Relaxed structures: BaTe

Biaxial strain was applied to BaTe in the (110) plane. Positive strain is tensile. The atoms and the rest of the lattice relaxed, so that the only stress is the imposed one.

BaTe (Fm-3m), relaxed in rev-vdW-DF2 (VASP):
{"group": "Fm-3m", "cell": {"a": 6.996}, "sites": [["Ba", "4a", 0, 0, 0], ["Te", "4b", 0, 0, 0.5]]}

BaTe (Fm-3m), relaxed in LAK (VASP):
{"group": "Fm-3m", "cell": {"a": 7.152}, "sites": [["Ba", "4a", 0, 0, 0], ["Te", "4b", 0, 0, 0.5]]}

BaTe (Fm-3m), -1.5% biaxial strain in the (110) plane, relaxed in PBEsol (Quantum ESPRESSO):
{"group": "Immm", "cell": {"a": 4.84, "b": 4.971, "c": 6.845}, "sites": [["Ba", "2a", 0, 0, 0], ["Te", "2c", 0, 0, 0.5]]}

BaTe (Fm-3m), -1.5% biaxial strain in the (110) plane, relaxed in rev-vdW-DF2 (CP2K):
{"group": "Immm", "cell": {"a": 4.902, "b": 5.031, "c": 6.932}, "sites": [["Ba", "2a", 0, 0, 0], ["Te", "2c", 0, 0, 0.5]]}

BaTe (Fm-3m), +1.5% biaxial strain in the (110) plane, relaxed in PBEsol (Quantum ESPRESSO):
{"group": "Immm", "cell": {"a": 4.859, "b": 4.987, "c": 7.053}, "sites": [["Ba", "2a", 0, 0, 0], ["Te", "2c", 0, 0, 0.5]]}

BaTe (Fm-3m), +1.5% biaxial strain in the (110) plane, relaxed in rev-vdW-DF2 (CP2K):
{"group": "Immm", "cell": {"a": 4.923, "b": 5.051, "c": 7.143}, "sites": [["Ba", "2a", 0, 0, 0], ["Te", "2c", 0, 0, 0.5]]}

BaTe (Fm-3m), +3% biaxial strain in the (110) plane, relaxed in PBEsol (Quantum ESPRESSO):
{"group": "Immm", "cell": {"a": 4.806, "b": 5.061, "c": 7.157}, "sites": [["Ba", "2a", 0, 0, 0], ["Te", "2c", 0, 0, 0.5]]}

BaTe (Fm-3m), +3% biaxial strain in the (110) plane, relaxed in rev-vdW-DF2 (VASP):
{"group": "Immm", "cell": {"a": 4.842, "b": 5.096, "c": 7.206}, "sites": [["Ba", "2a", 0, 0, 0], ["Te", "2c", 0, 0, 0.5]]}

BaTe (Fm-3m), +3% biaxial strain in the (110) plane, relaxed in LAK (VASP):
{"group": "Immm", "cell": {"a": 4.953, "b": 5.209, "c": 7.366}, "sites": [["Ba", "2a", 0, 0, 0], ["Te", "2c", 0, 0, 0.5]]}

BaTe (Fm-3m), +3% biaxial strain in the (110) plane, other dimensions held, relaxed in PBEsol (Quantum ESPRESSO):
{"group": "Immm", "cell": {"a": 4.914, "b": 5.061, "c": 7.157}, "sites": [["Ba", "2a", 0, 0, 0], ["Te", "2c", 0, 0, 0.5]]}

BaTe (Fm-3m), +3% biaxial strain in the (110) plane, other dimensions held, relaxed in rev-vdW-DF2 (CP2K):
{"group": "Immm", "cell": {"a": 4.976, "b": 5.125, "c": 7.248}, "sites": [["Ba", "2a", 0, 0, 0], ["Te", "2c", 0, 0, 0.5]]}
